Relaxed structures: HfZrP2ICl

In a sheet of HfZrP2ICl, every P atom was replaced by Sb or Bi. Each began in the structure of HfZrP2ICl, and the atoms and the in-plane lattice relaxed within its symmetry.

A sheet of HfZrSb2ICl, relaxed in PBEsol (VASP):
12
Lattice="3.3503 6.9467 0 -6.6914 -0.0051 0 0 0 16.8954" pbc="T T F"
Sb -3.332 4.747 6.387
Sb -0.019 4.751 6.373
I -5.013 1.288 6.58
Cl -1.681 1.311 7.108
Zr -3.358 6.782 8.417
Zr 0.019 6.793 8.432
Hf -1.655 3.628 8.483
Hf 1.662 3.622 8.457
Cl 0.014 2.229 9.787
I -3.348 2.196 10.304
Sb -1.675 5.633 10.528
Sb 1.69 5.616 10.534

A sheet of HfZrBi2ICl, relaxed in PBEsol (VASP):
12
Lattice="3.3931 6.9491 0 -6.7572 -0.0138 0 0 0 16.9599" pbc="T T F"
Bi -3.377 4.756 6.308
Bi -0.011 4.755 6.294
I -5.061 1.268 6.624
Cl -1.695 1.298 7.146
Hf -1.67 3.606 8.48
Hf 1.678 3.602 8.47
Zr -3.377 6.792 8.48
Zr 0.032 6.806 8.485
Cl 0.014 2.235 9.815
I -3.379 2.205 10.327
Bi -1.664 5.619 10.67
Bi 1.719 5.62 10.677
